VRuCoPt (Pmmm)

This crystal was modelled from VRuFePt (Pmmm) by replacing Fe by Ni, then replacing Ni by Co.

r2SCAN: meta-GGA DFT (VASP), gave the structure
PBEsol: plane-wave DFT (VASP), relaxed for itself
RPA@r2SCAN: random-phase approximation (VASP), at the r2SCAN geometry
MACE-MPA-0: machine-learned potential, relaxed for itself

Computing times, on virtual CPUs of a shared Intel Xeon server
Method | k-points | One run
r2SCAN (VASP) | 11×10×10 | not given
r2SCAN (GPAW) | 11×10×10 | 3.6 min on 8 CPUs
PBEsol (VASP) | 11×10×10 | not given
TM (VASP) | 11×10×10 | not given
rSCAN (VASP) | 11×10×10 | not given
RPA@r2SCAN (VASP) | n/a | not given
MACE-MPA-0 | n/a | under 1 s on 1 CPU
One run is the wall time to compute the 4-atom cell from scratch, at fixed geometry with those k-points, plus any analysis of its bands, orbitals and charges, which differs between methods. The RPA's time for a cell covers about twenty starts of its program, on the primitive cell and several k-meshes, which count as one run.

The properties listed below are for a state with no moment on Co. The RPA's numerical error is about 5 meV per atom in a crystal with a clear gap and 15 in one without, or at times three times that, so it doesn't resolve smaller differences. Its formation energies count from magnetic elements whose own energies can be 0.1 to 0.2 eV per atom off. The density of states is a broadened average over interpolated bands, and can be 20% or more from the value at the Fermi level itself.

Method | Formation energy (eV/atom) | Volume per atom (Å³) | Bulk modulus (GPa) | Density of states within 0.4 eV of E_F (states/eV per atom)
r2SCAN | −0.269 | 12.88 | n/a | 0.74
PBEsol | −0.315 | 12.66 | n/a | 0.84
RPA@r2SCAN | −0.299 | n/a | n/a | n/a
MACE-MPA-0 | −0.291 | 13.28 | 251 | n/a

It has no band gap in r2SCAN, and the states at the Fermi level are mainly Co d and Ru d.

At 0 K, MACE-MPA-0 finds it unstable, with imaginary vibration in a supercell of 32 atoms (down to 43i cm⁻¹).

The crystal is orthorhombic (Pmmm). Its primitive cell in extended XYZ format, in Å:
4
Lattice="3.6131 0 0 0 3.6886 0 0 0 3.8645" pbc="T T T"
V 0 0 0
Co 0 1.844 1.932
Ru 1.807 1.844 0
Pt 1.807 0 1.932